Relaxed structures: WMoO6

In WMoO6, every W atom was replaced by S or Te. Each began in the structure of WMoO6, and the atoms and the lattice relaxed within its symmetry.

TeMoO6 (P21/m), unstable to distortion according to a learned potential, relaxed in PBEsol (VASP):
{"group": "P2_1/m", "cell": {"a": 3.845, "b": 5.336, "c": 10.664, "beta": 90.11}, "sites": [["Mo", "2e", 0.06, 0.75, 0.1239], ["O", "2a", 0, 0, 0], ["O", "2c", 0, 0, 0.5], ["O", "2e", 0.491, 0.25, 0.8791], ["O", "2e", 0.4997, 0.25, 0.3662], ["O", "4f", 0.0017, 0.5013, 0.2477], ["Te", "2e", 0.0011, 0.75, 0.6262]]}

TeMoO6 (P21/m), held on the lattice of WMoO6, relaxed in PBEsol (VASP):
{"group": "P2_1/m", "cell": {"a": 3.963, "b": 5.302, "c": 10.611, "beta": 90.01}, "sites": [["Mo", "2e", 0.0723, 0.75, 0.8767], ["O", "2a", 0, 0, 0], ["O", "2c", 0, 0, 0.5], ["O", "2e", 0.4947, 0.25, 0.1206], ["O", "2e", 0.4999, 0.25, 0.6367], ["O", "4f", 0.0019, 0.5018, 0.753], ["Te", "2e", 0.0024, 0.75, 0.3731]]}
